Relaxed structures: Mg2SSe

Films of Mg2SSe with (11-20) faces were cut to different thicknesses. Each has the bulk's composition, and bare surfaces. Indices refer to the conventional cell of the ordered crystal (R3m). On the cubic axes of the simpler crystal in which S and Se aren't told apart, (11-20) is of the type {110}. The in-plane lattice was held at the bulk's, and all atoms relaxed.

The (11-20) surface of Mg2SSe (R3m), 4.1 Å film, relaxed in PBE (VASP):
16
Lattice="13.7173 0 0 -1.2422 7.041 0 0 0 15.064" pbc="T T F"
Se 10.701 2.913 6.139
Se 7.151 5.742 6.449
S 0.735 1.288 6.562
S 3.225 7.023 6.582
Mg 12.968 3.034 7.17
Mg 6.668 0.334 7.327
Mg 2.947 1.654 7.291
Mg 9.866 0.895 7.484
Mg 9.245 4.416 7.58
Mg 6.047 3.854 7.737
Mg 2.326 5.175 7.773
Mg 12.347 6.554 7.894
S 3.846 3.502 8.482
S 0.114 4.808 8.502
Se 7.773 2.222 8.615
Se 10.08 6.434 8.925

The (11-20) surface of Mg2SSe (R3m), 6.2 Å film, relaxed in PBE (VASP):
24
Lattice="13.7173 0 0 -1.2422 7.041 0 0 0 17.1279" pbc="T T F"
Se 10.677 3.071 6.3
Se 6.796 4.823 6.293
S 0.714 1.398 6.507
S 3.083 6.674 6.501
Mg 9.25 5.075 6.777
Mg 5.433 6.862 6.797
Mg 3.05 1.608 6.879
Mg 13.11 3.348 6.864
Mg 0.179 0.147 8.564
Se 7.528 1.46 8.564
Mg 10.095 1.939 8.564
S 3.764 3.238 8.564
Mg 6.207 3.697 8.564
S 0.092 4.964 8.564
Mg 2.542 5.43 8.564
Se 10.084 6.699 8.564
Mg 3.05 1.608 10.249
Mg 13.11 3.348 10.264
Mg 5.433 6.862 10.331
Mg 9.25 5.075 10.351
S 0.714 1.398 10.62
S 3.083 6.674 10.627
Se 10.677 3.071 10.828
Se 6.796 4.823 10.835

The (11-20) surface of Mg2SSe (R3m), 8.3 Å film, relaxed in PBE (VASP):
32
Lattice="13.7173 0 0 -1.2422 7.041 0 0 0 19.1919" pbc="T T F"
Se 10.686 3.079 6.236
Se 6.797 4.827 6.227
S 0.712 1.395 6.513
S 3.075 6.668 6.502
Mg 9.226 5.017 6.87
Mg 5.415 6.813 6.881
Mg 3.026 1.564 7.009
Mg 13.075 3.295 7.003
Mg 10.045 1.858 8.388
Mg 6.171 3.639 8.411
Mg 0.157 0.08 8.469
Mg 2.528 5.382 8.486
Se 7.495 1.429 8.611
S 3.744 3.209 8.645
S 0.092 4.93 8.646
Se 10.076 6.664 8.611
S 0.713 1.409 10.545
S 3.123 6.729 10.547
Se 10.697 3.144 10.581
Se 6.874 4.95 10.581
Mg 3.149 1.862 10.706
Mg -0.464 3.601 10.723
Mg 6.793 0.118 10.781
Mg 9.424 5.378 10.804
Mg 2.405 5.084 12.182
Mg 12.454 6.815 12.189
Mg 9.847 1.497 12.322
Mg 6.036 3.292 12.311
S 3.696 3.148 12.69
S 0.091 4.916 12.679
Se 7.418 1.306 12.965
Se 10.065 6.599 12.956

The (11-20) surface of Mg2SSe (R3m), 10.3 Å film, relaxed in PBE (VASP):
40
Lattice="13.7173 0 0 -1.2422 7.041 0 0 0 21.2559" pbc="T T F"
Se 10.679 3.044 6.24
Se 6.772 4.778 6.219
S 3.05 6.631 6.538
S 0.695 1.371 6.561
Mg 9.214 4.997 6.79
Mg 5.4 6.781 6.819
Mg 3.015 1.543 6.998
Mg 13.069 3.291 6.979
Mg 10.047 1.851 8.425
Mg 6.167 3.626 8.441
Se 7.493 1.415 8.519
Se 10.071 6.652 8.514
Mg 0.153 0.081 8.552
S 3.74 3.199 8.62
S 0.089 4.928 8.622
Mg 2.524 5.376 8.561
Mg 6.775 0.097 10.628
S 0.72 1.382 10.628
Mg 3.163 1.857 10.628
Se 10.699 3.108 10.628
Mg -0.457 3.588 10.628
Se 6.831 4.9 10.628
Mg 9.39 5.346 10.628
S 3.093 6.693 10.628
S 3.74 3.199 12.636
S 0.089 4.928 12.634
Mg 0.153 0.081 12.704
Se 7.493 1.415 12.737
Mg 2.524 5.376 12.695
Se 10.071 6.652 12.742
Mg 10.047 1.851 12.831
Mg 6.167 3.626 12.815
Mg 3.015 1.543 14.258
Mg 13.069 3.291 14.277
Mg 5.4 6.781 14.437
Mg 9.214 4.997 14.466
S 0.695 1.371 14.695
S 3.05 6.631 14.718
Se 10.679 3.044 15.015
Se 6.772 4.778 15.037
